Relaxed structures: AgCu

A uniaxial stress strained AgCu along [100]. Positive strain is tensile. Indices refer to the conventional cell of the ordered crystal (P4/mmm). On the cubic axes of the simpler crystal in which Cu and Ag aren't told apart, [100] is of the type <110>. The atoms and the rest of the lattice relaxed, so that the only stress is the imposed one.

AgCu (P4/mmm), unstable to distortion according to a learned potential, relaxed in r2SCAN (VASP):
{"group": "P4/mmm", "cell": {"a": 2.809, "c": 3.656}, "sites": [["Ag", "1d", 0.5, 0.5, 0.5], ["Cu", "1a", 0, 0, 0]]}

AgCu (P4/mmm), unstable to distortion according to a learned potential, relaxed in BEEF-vdW (VASP):
{"group": "P4/mmm", "cell": {"a": 2.871, "c": 3.765}, "sites": [["Ag", "1d", 0.5, 0.5, 0.5], ["Cu", "1a", 0, 0, 0]]}

AgCu (P4/mmm), -2% uniaxial strain along [100], relaxed in r2SCAN (VASP):
{"group": "Pmmm", "cell": {"a": 2.753, "b": 2.79, "c": 3.743}, "sites": [["Ag", "1h", 0.5, 0.5, 0.5], ["Cu", "1a", 0, 0, 0]]}

AgCu (P4/mmm), -2% uniaxial strain along [100], relaxed in PBEsol (Quantum ESPRESSO) (doubtful):
{"group": "Pmmm", "cell": {"a": 2.727, "b": 2.764, "c": 3.708}, "sites": [["Ag", "1h", 0.5, 0.5, 0.5], ["Cu", "1a", 0, 0, 0]]}

AgCu (P4/mmm), -2% uniaxial strain along [100], relaxed in BEEF-vdW (VASP):
{"group": "Pmmm", "cell": {"a": 2.813, "b": 2.853, "c": 3.85}, "sites": [["Ag", "1h", 0.5, 0.5, 0.5], ["Cu", "1a", 0, 0, 0]]}

AgCu (P4/mmm), -1% uniaxial strain along [100], relaxed in r2SCAN (VASP):
{"group": "Pmmm", "cell": {"a": 2.781, "b": 2.798, "c": 3.702}, "sites": [["Ag", "1h", 0.5, 0.5, 0.5], ["Cu", "1a", 0, 0, 0]]}

AgCu (P4/mmm), -1% uniaxial strain along [100], relaxed in PBEsol (Quantum ESPRESSO) (doubtful):
{"group": "Pmmm", "cell": {"a": 2.755, "b": 2.773, "c": 3.666}, "sites": [["Ag", "1h", 0.5, 0.5, 0.5], ["Cu", "1a", 0, 0, 0]]}

AgCu (P4/mmm), -1% uniaxial strain along [100], relaxed in BEEF-vdW (VASP):
{"group": "Pmmm", "cell": {"a": 2.842, "b": 2.861, "c": 3.808}, "sites": [["Ag", "1h", 0.5, 0.5, 0.5], ["Cu", "1a", 0, 0, 0]]}

AgCu (P4/mmm), +1% uniaxial strain along [100], relaxed in r2SCAN (VASP):
{"group": "Pmmm", "cell": {"a": 2.814, "b": 2.838, "c": 3.62}, "sites": [["Ag", "1h", 0.5, 0.5, 0.5], ["Cu", "1a", 0, 0, 0]]}

AgCu (P4/mmm), +1% uniaxial strain along [100], relaxed in PBEsol (Quantum ESPRESSO) (doubtful):
{"group": "Pmmm", "cell": {"a": 2.79, "b": 2.81, "c": 3.584}, "sites": [["Ag", "1h", 0.5, 0.5, 0.5], ["Cu", "1a", 0, 0, 0]]}

AgCu (P4/mmm), +1% uniaxial strain along [100], relaxed in BEEF-vdW (VASP):
{"group": "Pmmm", "cell": {"a": 2.878, "b": 2.899, "c": 3.725}, "sites": [["Ag", "1h", 0.5, 0.5, 0.5], ["Cu", "1a", 0, 0, 0]]}

AgCu (P4/mmm), +2% uniaxial strain along [100], relaxed in r2SCAN (VASP):
{"group": "Pmmm", "cell": {"a": 2.819, "b": 2.866, "c": 3.586}, "sites": [["Ag", "1h", 0.5, 0.5, 0.5], ["Cu", "1a", 0, 0, 0]]}

AgCu (P4/mmm), +2% uniaxial strain along [100], relaxed in PBEsol (Quantum ESPRESSO) (doubtful):
{"group": "Pmmm", "cell": {"a": 2.792, "b": 2.838, "c": 3.555}, "sites": [["Ag", "1h", 0.5, 0.5, 0.5], ["Cu", "1a", 0, 0, 0]]}

AgCu (P4/mmm), +2% uniaxial strain along [100], relaxed in BEEF-vdW (VASP):
{"group": "Pmmm", "cell": {"a": 2.884, "b": 2.928, "c": 3.691}, "sites": [["Ag", "1h", 0.5, 0.5, 0.5], ["Cu", "1a", 0, 0, 0]]}

AgCu (P4/mmm), +2% uniaxial strain along [100], other dimensions held, relaxed in r2SCAN (VASP):
{"group": "Pmmm", "cell": {"a": 2.809, "b": 2.866, "c": 3.656}, "sites": [["Ag", "1h", 0.5, 0.5, 0.5], ["Cu", "1a", 0, 0, 0]]}

AgCu (P4/mmm), +2% uniaxial strain along [100], other dimensions held, relaxed in PBEsol (Quantum ESPRESSO) (doubtful):
{"group": "Pmmm", "cell": {"a": 2.783, "b": 2.838, "c": 3.623}, "sites": [["Ag", "1h", 0.5, 0.5, 0.5], ["Cu", "1a", 0, 0, 0]]}

AgCu (P4/mmm), +2% uniaxial strain along [100], other dimensions held, relaxed in BEEF-vdW (VASP):
{"group": "Pmmm", "cell": {"a": 2.871, "b": 2.928, "c": 3.765}, "sites": [["Ag", "1h", 0.5, 0.5, 0.5], ["Cu", "1a", 0, 0, 0]]}
